Relaxed structures: WVS4

The amount of As in WVS4 was varied, by putting it in place of one S atom (next to 3 V) in cells of 24 and 6 atoms. In each cell the atoms and the lattice relaxed.

As substituting for S (next to 3 V) in WVS4 (P-6m2), 6.25% As, spin-polarized, relaxed in PBE+D3(BJ) (VASP):
{"group": "P3m1", "cell": {"a": 6.296, "c": 11.854}, "sites": [["As", "1b", "1/3", "2/3", 0.3594], ["S", "1a", 0, 0, 0.1329], ["S", "1a", 0, 0, 0.8671], ["S", "1b", "1/3", "2/3", 0.623], ["S", "3d", 0.0009, 0.5004, 0.1326], ["S", "3d", 0.3323, 0.1661, 0.627], ["S", "3d", 0.3325, 0.1662, 0.3765], ["S", "3d", 0.5, 0, 0.8667], ["V", "1a", 0, 0, 0.5008], ["V", "3d", 0.5015, 0.003, 0.503], ["W", "1b", "1/3", "2/3", 0.9994], ["W", "3d", 0.3333, 0.1666, 0.9999]]}

As substituting for S (next to 3 V) in WVS4 (P-6m2), 25% As, spin-polarized, relaxed in PBE+D3(BJ) (VASP):
6
Lattice="3.0889 0 0 -1.5444 2.6751 0 0 0 12.4908" pbc="T T T"
S 0 1.783 1.517
As 0 0 4.542
V 0 1.783 6.502
S 0 0 7.943
S 0 1.783 10.809
W 0 0 12.405
